Relaxed structures: W2Ru2Cu3Ni

The Cu and Ni atoms of W2Ru2Cu3Ni were arranged in different patterns on the sites that they share. All patterns used one cell of 16 atoms with 8 of these sites, and the atoms and the lattice relaxed.

W2Ru2Cu3Ni (Cmmm), relaxed in r2SCAN:
{"group": "Cmmm", "cell": {"a": 7.153, "b": 7.948, "c": 3.66}, "sites": [["Cu", "2b", 0, 0.5, 0], ["Cu", "4h", 0.2493, 0, 0.5], ["Ni", "2a", 0, 0, 0], ["Ru", "4j", 0, 0.2474, 0.5], ["W", "4e", 0.25, 0.25, 0]]}

W2Ru2Cu3Ni (Cmmm), relaxed in PBEsol:
{"group": "Cmmm", "cell": {"a": 7.156, "b": 7.87, "c": 3.649}, "sites": [["Cu", "2b", 0, 0.5, 0], ["Cu", "4h", 0.249, 0, 0.5], ["Ni", "2a", 0, 0, 0], ["Ru", "4j", 0, 0.2477, 0.5], ["W", "4e", 0.25, 0.25, 0]]}

W2Ru2Cu3Ni (Pmmm), relaxed in r2SCAN:
{"group": "Pmmm", "cell": {"a": 3.578, "b": 3.965, "c": 7.33}, "sites": [["Cu", "1f", 0.5, 0.5, 0], ["Cu", "2r", 0, 0.5, 0.2513], ["Ni", "1h", 0.5, 0.5, 0.5], ["Ru", "2s", 0.5, 0, 0.2508], ["W", "1a", 0, 0, 0], ["W", "1c", 0, 0, 0.5]]}

W2Ru2Cu3Ni (Pmmm), relaxed in PBEsol:
{"group": "Pmmm", "cell": {"a": 3.578, "b": 3.93, "c": 7.307}, "sites": [["Cu", "1f", 0.5, 0.5, 0], ["Cu", "2r", 0, 0.5, 0.2516], ["Ni", "1h", 0.5, 0.5, 0.5], ["Ru", "2s", 0.5, 0, 0.2508], ["W", "1a", 0, 0, 0], ["W", "1c", 0, 0, 0.5]]}

W2Ru2Cu3Ni (Cm), relaxed in PBEsol:
{"group": "Cm", "cell": {"a": 7.228, "b": 7.87, "c": 7.227, "beta": 90.07}, "sites": [["Cu", "2a", 0.0011, 0, 0.4986], ["Cu", "2a", 0.0015, 0, 0.0018], ["Cu", "2a", 0.2491, 0.5, 0.7495], ["Cu", "2a", 0.2505, 0, 0.7486], ["Cu", "2a", 0.2509, 0, 0.251], ["Cu", "2a", 0.4985, 0, 0.0011], ["Ni", "2a", 0.0006, 0.5, 0.498], ["Ni", "2a", 0.2488, 0.5, 0.2506], ["Ru", "4b", 0.0001, 0.2515, 0.2503], ["Ru", "4b", 0.4997, 0.2492, 0.7499], ["W", "4b", 0.2496, 0.2535, 0.498], ["W", "4b", 0.2502, 0.2531, 0.0022]]}
